Relaxed structures: In5AlP6

Hydrostatic pressure was applied to In5AlP6. The atoms and the lattice relaxed at each pressure.

In5AlP6 (P-4m2), relaxed in SCAN (VASP):
{"group": "P-4m2", "cell": {"a": 4.114, "c": 17.427}, "sites": [["Al", "1d", 0, 0, 0.5], ["In", "1b", 0.5, 0.5, 0], ["In", "2e", 0, 0, 0.1709], ["In", "2f", 0.5, 0.5, 0.3418], ["P", "2g", 0, 0.5, 0.0856], ["P", "2g", 0, 0.5, 0.4283], ["P", "2g", 0, 0.5, 0.7437]]}

In5AlP6 (P-4m2), at 1.5 GPa, relaxed in PBEsol (VASP):
{"group": "P-4m2", "cell": {"a": 4.082, "c": 17.277}, "sites": [["Al", "1d", 0, 0, 0.5], ["In", "1b", 0.5, 0.5, 0], ["In", "2e", 0, 0, 0.171], ["In", "2f", 0.5, 0.5, 0.342], ["P", "2g", 0, 0.5, 0.0855], ["P", "2g", 0, 0.5, 0.4283], ["P", "2g", 0, 0.5, 0.7435]]}

In5AlP6 (P-4m2), at 1.5 GPa, relaxed in SCAN (VASP):
{"group": "P-4m2", "cell": {"a": 4.084, "c": 17.342}, "sites": [["Al", "1d", 0, 0, 0.5], ["In", "1b", 0.5, 0.5, 0], ["In", "2e", 0, 0, 0.1709], ["In", "2f", 0.5, 0.5, 0.3418], ["P", "2g", 0, 0.5, 0.0855], ["P", "2g", 0, 0.5, 0.4283], ["P", "2g", 0, 0.5, 0.7437]]}

In5AlP6 (P-4m2), at 3 GPa, relaxed in PBEsol (VASP):
{"group": "P-4m2", "cell": {"a": 4.057, "c": 17.163}, "sites": [["Al", "1d", 0, 0, 0.5], ["In", "1b", 0.5, 0.5, 0], ["In", "2e", 0, 0, 0.1711], ["In", "2f", 0.5, 0.5, 0.3421], ["P", "2g", 0, 0.5, 0.0856], ["P", "2g", 0, 0.5, 0.4285], ["P", "2g", 0, 0.5, 0.7434]]}

In5AlP6 (P-4m2), at 3 GPa, relaxed in SCAN (VASP):
{"group": "P-4m2", "cell": {"a": 4.056, "c": 17.248}, "sites": [["Al", "1d", 0, 0, 0.5], ["In", "1b", 0.5, 0.5, 0], ["In", "2e", 0, 0, 0.1711], ["In", "2f", 0.5, 0.5, 0.3422], ["P", "2g", 0, 0.5, 0.0856], ["P", "2g", 0, 0.5, 0.4286], ["P", "2g", 0, 0.5, 0.7434]]}

In5AlP6 (P-4m2), at 6 GPa, relaxed in PBEsol (VASP):
{"group": "P-4m2", "cell": {"a": 4.013, "c": 16.959}, "sites": [["Al", "1d", 0, 0, 0.5], ["In", "1b", 0.5, 0.5, 0], ["In", "2e", 0, 0, 0.1712], ["In", "2f", 0.5, 0.5, 0.3423], ["P", "2g", 0, 0.5, 0.0856], ["P", "2g", 0, 0.5, 0.4287], ["P", "2g", 0, 0.5, 0.7432]]}

In5AlP6 (P-4m2), at 6 GPa, relaxed in SCAN (VASP):
{"group": "P-4m2", "cell": {"a": 4.008, "c": 17.068}, "sites": [["Al", "1d", 0, 0, 0.5], ["In", "1b", 0.5, 0.5, 0], ["In", "2e", 0, 0, 0.1714], ["In", "2f", 0.5, 0.5, 0.3426], ["P", "2g", 0, 0.5, 0.0857], ["P", "2g", 0, 0.5, 0.4288], ["P", "2g", 0, 0.5, 0.743]]}
